Crystal record: LuRu2P2 (I4/mmm)

LuRu2P2 was built from DyRu2P2 (I4/mmm) by replacing Dy by Lu.

Method
Our DFT code relaxed the cell in PBEsol, with our DFT code's soft PAW datasets, plane waves to 420 eV, Gaussian smearing of 0.1 eV. A copy was also relaxed with the hybrid HSE06 (our DFT code), the machine-learned potential SevenNet-0 and MS-PBEl (VASP).

Computing times, on virtual CPUs of a shared Intel Xeon server
Method | k-points | One run
PBEsol (our DFT code) | 11×11×11 | 56 s on 1 CPU
r2SCAN (our DFT code) | 11×11×11 | 82 s on 1 CPU
MS-PBEl (VASP) | 11×11×11 | not given
HSE06 (our DFT code) | 9×9×9 | 1.7 min on 16 CPUs
SevenNet-0 | n/a | under 1 s on 1 CPU
PBEsol+DMFT (w2dynamics) | 14×14×14 | not given
One run is the wall time to compute the 5-atom cell from scratch, at fixed geometry with those k-points, plus any analysis of its bands, orbitals and charges, which differs between methods. DMFT's k-points and times are for primitive cells, which can have fewer atoms, and one run covers its bands and all the iterations of its loop.

The formation energy's elemental references include orthorhombic P. HSE06 tends to make a metal's bands too wide and its moments too large, so a GGA is often nearer to measurement. MS-PBEl is a meta-GGA “made simple”, meant for molecules on metals. The density of states is a broadened average over interpolated bands, and can be 20% or more from the value at the Fermi level itself.

Structure
The crystal is tetragonal, I4/mmm (No. 139), with a = 3.996 Å, c = 9.332 Å. Its sites are P 4e (0, 0, 0.377); Ru 4d (0, 1/2, 1/4); Lu 2a (0, 0, 0).

Stability
At 0 K, PBEsol finds no imaginary vibration at the zone centre, though SevenNet-0 finds it unstable, with imaginary vibration at the zone centre (down to 35i cm⁻¹).

Properties
Property | Method and value
Formation energy (eV/atom) | PBEsol gives −1.061, HSE06 gives −1.216, SevenNet-0 gives −1.027, MS-PBEl gives −0.974
Volume per atom (Å³) | PBEsol gives 14.90, HSE06 gives 15.02, SevenNet-0 gives 15.41, MS-PBEl gives 15.06
Bulk modulus (GPa) | PBEsol gives 195, SevenNet-0 gives 154
Density of states at E_F (states/eV per atom) | PBEsol gives 0.37, HSE06 gives 0.25, MS-PBEl gives 0.35
Shear modulus (GPa) | PBEsol gives 107, SevenNet-0 gives 29
Debye temperature from elasticity (K) | PBEsol gives 445, SevenNet-0 gives 238
Highest phonon at Γ (cm⁻¹) | PBEsol gives 478, HSE06 gives 472, SevenNet-0 gives 363

It has no band gap in PBEsol. It has none in HSE06 either. Dynamical mean-field theory (PBEsol+DMFT in w2dynamics; U = 4.7 eV and J = 0.62 eV on Ru d; a static U of 2 eV on P p; no 4f states) describes the paramagnet at 600 K. Such results depend on U and J, and some true Mott insulators stay metals. The paramagnet is a Fermi liquid. It has a mass enhancement of 1.1 and no large unscreened d moment.